Relaxed structures: MnBiSbTe4

Biaxial strain was applied to a sheet of MnBiSbTe4 in its plane. Positive strain is tensile. Only the atoms relaxed in the strained cells.

A sheet of MnBiSbTe4, +1.2% biaxial strain in its plane, spin-polarized, relaxed in PBE (GPAW):
7
Lattice="4.347 0 0 -2.1735 3.7646 0 0 0 23.7891" pbc="T T F"
Te 0 0 6.575
Bi 2.173 1.255 8.312
Te 0 2.51 10.485
Mn 0 0 11.993
Te 2.173 1.255 13.507
Sb 0 2.51 15.565
Te 0 0 17.212

A sheet of MnBiSbTe4, +2.4% biaxial strain in its plane, spin-polarized, relaxed in PBE (GPAW):
7
Lattice="4.3985 0 0 -2.1993 3.8092 0 0 0 23.7891" pbc="T T F"
Te 0 0 6.642
Bi 2.199 1.27 8.352
Te 0 2.539 10.503
Mn 0 0 11.992
Te 2.199 1.27 13.488
Sb 0 2.539 15.526
Te 0 0 17.146

A sheet of MnBiSbTe4, +3.6% biaxial strain in its plane, spin-polarized, relaxed in PBE (GPAW):
7
Lattice="4.4501 0 0 -2.225 3.8539 0 0 0 23.7891" pbc="T T F"
Te 0 0 6.709
Bi 2.225 1.285 8.392
Te 0 2.569 10.522
Mn 0 0 11.992
Te 2.225 1.285 13.467
Sb 0 2.569 15.486
Te 0 0 17.079
